Relaxed structures: Ba3TaTi2O9

One point defect at a time was put into Ba3TaTi2O9: O vacancy (site 4 of 4); Ti interstitial. The perfect cell has 30 atoms. Its lattice was held, and the atoms relaxed.

Ba3TaTi2O9 (P4/mmm), relaxed in PBE (Quantum ESPRESSO):
{"group": "P4/mmm", "cell": {"a": 4.061, "c": 12.268}, "sites": [["Ba", "1c", 0.5, 0.5, 0], ["Ba", "2h", 0.5, 0.5, 0.3211], ["O", "1a", 0, 0, 0], ["O", "2e", 0, 0.5, 0.5], ["O", "2g", 0, 0, 0.3368], ["O", "4i", 0, 0.5, 0.1658], ["Ta", "1b", 0, 0, 0.5], ["Ti", "2g", 0, 0, 0.1605]]}

A neutral O vacancy (site 4 of 4) in Ba3TaTi2O9 (P4/mmm), 30-atom cell, relaxed in PBE (Quantum ESPRESSO):
{"group": "I4/mmm", "cell": {"a": 5.742, "c": 24.537}, "sites": [["Ba", "4c", 0, 0.5, 0], ["Ba", "8g", 0, 0.5, 0.1612], ["O", "2b", 0, 0, 0.5], ["O", "4e", 0, 0, 0.1681], ["O", "4e", 0, 0, 0.3332], ["O", "8f", 0.25, 0.25, 0.25], ["O", "16m", 0.2473, 0.2473, 0.0825], ["Ta", "4e", 0, 0, 0.2517], ["Ti", "4e", 0, 0, 0.0879], ["Ti", "4e", 0, 0, 0.4195]]}

A neutral Ti interstitial in Ba3TaTi2O9 (P4/mmm), 30-atom cell, relaxed in PBE (Quantum ESPRESSO):
{"group": "I4/mmm", "cell": {"a": 5.742, "c": 24.537}, "sites": [["Ba", "4e", 0, 0, 0.0894], ["Ba", "4e", 0, 0, 0.2475], ["Ba", "4e", 0, 0, 0.3958], ["O", "4d", 0, 0.5, 0.25], ["O", "8g", 0, 0.5, 0.0838], ["O", "8h", 0.2403, 0.2403, 0], ["O", "16m", 0.2488, 0.2488, 0.1691], ["Ta", "4c", 0, 0.5, 0], ["Ti", "2b", 0, 0, 0.5], ["Ti", "8g", 0, 0.5, 0.1701]]}
